Relaxed structures: Ir3Co

Films of Ir3Co with (11-20) faces were cut to different thicknesses. Each has the bulk's composition, and bare surfaces. Indices refer to the conventional cell of the ordered crystal (R-3m). On the cubic axes of the simpler crystal in which Co and Ir aren't told apart, (11-20) is of the type {110}. The in-plane lattice was held at the bulk's, and all atoms relaxed.

Ir3Co (R-3m), spin-polarized, relaxed in PBEsol:
{"group": "R-3m", "cell": {"a": 2.676, "c": 25.703}, "sites": [["Co", "3a", 0, 0, 0], ["Ir", "3b", 0, 0, 0.5], ["Ir", "6c", 0, 0, 0.2537]]}

Ir3Co (R-3m), spin-polarized, relaxed in r2SCAN:
{"group": "R-3m", "cell": {"a": 2.689, "c": 25.892}, "sites": [["Co", "3a", 0, 0, 0], ["Ir", "3b", 0, 0, 0.5], ["Ir", "6c", 0, 0, 0.2534]]}

The (11-20) surface of Ir3Co (R-3m), 4.0 Å film, spin-polarized, relaxed in PBEsol:
12
Lattice="8.7058 -0.0006 0 -0.8219 4.5606 0 0 0 15.6752" pbc="T T F"
Ir 4.353 0 6.571
Ir 1.928 1.109 6.601
Ir 5.956 3.451 6.601
Co -0.411 2.28 6.695
Co 0 0 7.838
Ir 6.386 1.167 7.838
Ir 3.942 2.28 7.838
Ir 1.498 3.393 7.838
Co -0.411 2.28 8.981
Ir 4.353 0 9.104
Ir 1.928 1.109 9.074
Ir 5.956 3.451 9.074

The (11-20) surface of Ir3Co (R-3m), 4.0 Å film, spin-polarized, relaxed in r2SCAN (doubtful):
12
Lattice="8.7696 0.0032 0 -0.8259 4.5828 0 0 0 15.6752" pbc="T T F"
Ir 4.385 0.002 6.559
Ir 1.972 1.123 6.599
Ir 5.971 3.463 6.599
Co -0.413 2.291 6.688
Co 0 0 7.838
Ir 6.426 1.177 7.838
Ir 3.972 2.293 7.838
Ir 1.518 3.409 7.838
Co -0.413 2.291 8.988
Ir 4.385 0.002 9.116
Ir 1.972 1.123 9.076
Ir 5.971 3.463 9.076

The (11-20) surface of Ir3Co (R-3m), 5.4 Å film, spin-polarized, relaxed in PBEsol:
16
Lattice="8.7058 -0.0006 0 -0.8219 4.5606 0 0 0 17.0128" pbc="T T F"
Ir 4.353 0 6.615
Ir 1.88 1.096 6.681
Co -0.411 2.28 6.746
Ir 6.004 3.464 6.681
Ir 3.942 2.28 7.619
Ir 6.372 1.169 7.691
Ir 1.512 3.391 7.691
Co 0 0 7.828
Co -0.411 2.28 9.185
Ir 1.923 1.11 9.322
Ir 5.961 3.45 9.322
Ir 4.353 0 9.394
Co 0 0 10.267
Ir 6.415 1.183 10.332
Ir 1.469 3.377 10.332
Ir 3.942 2.28 10.398

The (11-20) surface of Ir3Co (R-3m), 5.4 Å film, spin-polarized, relaxed in r2SCAN (doubtful):
16
Lattice="8.7696 0.0032 0 -0.8259 4.5828 0 0 0 17.0128" pbc="T T F"
Ir 4.385 0.002 6.581
Ir 1.887 1.096 6.669
Co -0.413 2.291 6.728
Ir 6.056 3.49 6.669
Ir 3.972 2.293 7.548
Ir 6.395 1.175 7.677
Ir 1.549 3.411 7.677
Co 0 0 7.828
Co -0.413 2.291 9.185
Ir 1.962 1.12 9.336
Ir 5.982 3.466 9.336
Ir 4.385 0.002 9.464
Co 0 0 10.285
Ir 6.469 1.199 10.344
Ir 1.474 3.387 10.344
Ir 3.972 2.293 10.431

The (11-20) surface of Ir3Co (R-3m), 6.7 Å film, spin-polarized, relaxed in PBEsol:
20
Lattice="8.7058 -0.0006 0 -0.8219 4.5606 0 0 0 18.3504" pbc="T T F"
Ir 4.353 0 6.596
Ir 1.903 1.109 6.625
Ir 5.981 3.451 6.625
Co -0.411 2.28 6.748
Co 0 0 7.834
Ir 6.391 1.165 7.773
Ir 3.942 2.28 7.755
Ir 1.493 3.395 7.773
Ir 4.353 0 9.175
Ir 1.896 1.12 9.175
Co -0.411 2.28 9.175
Ir 5.987 3.44 9.175
Co 0 0 10.516
Ir 6.391 1.165 10.577
Ir 3.942 2.28 10.595
Ir 1.493 3.395 10.577
Co -0.411 2.28 11.602
Ir 1.903 1.109 11.725
Ir 5.981 3.451 11.725
Ir 4.353 0 11.755

The (11-20) surface of Ir3Co (R-3m), 6.7 Å film, spin-polarized, relaxed in r2SCAN (doubtful):
20
Lattice="8.7696 0.0032 0 -0.8259 4.5828 0 0 0 18.3504" pbc="T T F"
Ir 4.385 0.002 6.592
Ir 1.924 1.126 6.615
Ir 6.02 3.46 6.615
Co -0.413 2.291 6.743
Ir 3.972 2.293 7.74
Co 0 0 7.804
Ir 6.435 1.165 7.761
Ir 1.509 3.421 7.761
Ir 4.385 0.002 9.175
Ir 1.917 1.132 9.175
Co -0.413 2.291 9.175
Ir 6.027 3.454 9.175
Co 0 0 10.546
Ir 6.435 1.165 10.59
Ir 3.972 2.293 10.61
Ir 1.509 3.421 10.59
Co -0.413 2.291 11.607
Ir 1.924 1.126 11.736
Ir 6.02 3.46 11.736
Ir 4.385 0.002 11.758

The (11-20) surface of Ir3Co (R-3m), 8.0 Å film, spin-polarized, relaxed in PBEsol:
24
Lattice="8.7058 -0.0006 0 -0.8219 4.5606 0 0 0 19.6881" pbc="T T F"
Ir 4.353 0 6.598
Ir 1.926 1.117 6.62
Ir 5.958 3.443 6.62
Co -0.411 2.28 6.765
Co 0 0 7.84
Ir 6.4 1.162 7.824
Ir 3.942 2.28 7.812
Ir 1.484 3.398 7.824
Ir 4.353 0 9.185
Ir 1.879 1.122 9.176
Co -0.411 2.28 9.187
Ir 6.004 3.438 9.176
Co 0 0 10.501
Ir 6.415 1.158 10.512
Ir 3.942 2.28 10.503
Ir 1.468 3.402 10.512
Co -0.411 2.28 11.849
Ir 4.353 0 11.876
Ir 1.895 1.117 11.864
Ir 5.989 3.443 11.864
Co 0 0 12.923
Ir 6.369 1.163 13.068
Ir 3.942 2.28 13.09
Ir 1.515 3.397 13.068

The (11-20) surface of Ir3Co (R-3m), 8.0 Å film, spin-polarized, relaxed in r2SCAN (doubtful):
24
Lattice="8.7696 0.0032 0 -0.8259 4.5828 0 0 0 19.6881" pbc="T T F"
Ir 4.385 0.002 6.584
Ir 1.95 1.126 6.612
Ir 5.994 3.46 6.612
Co -0.413 2.291 6.752
Co 0 0 7.777
Ir 6.433 1.174 7.81
Ir 3.972 2.293 7.795
Ir 1.51 3.412 7.81
Ir 4.385 0.002 9.178
Ir 1.893 1.129 9.175
Co -0.413 2.291 9.181
Ir 6.05 3.457 9.175
Co 0 0 10.507
Ir 6.463 1.166 10.513
Ir 3.972 2.293 10.51
Ir 1.48 3.42 10.513
Ir 4.385 0.002 11.893
Ir 1.923 1.121 11.878
Co -0.413 2.291 11.911
Ir 6.021 3.465 11.878
Co 0 0 12.936
Ir 6.407 1.168 13.076
Ir 3.972 2.293 13.104
Ir 1.537 3.418 13.076
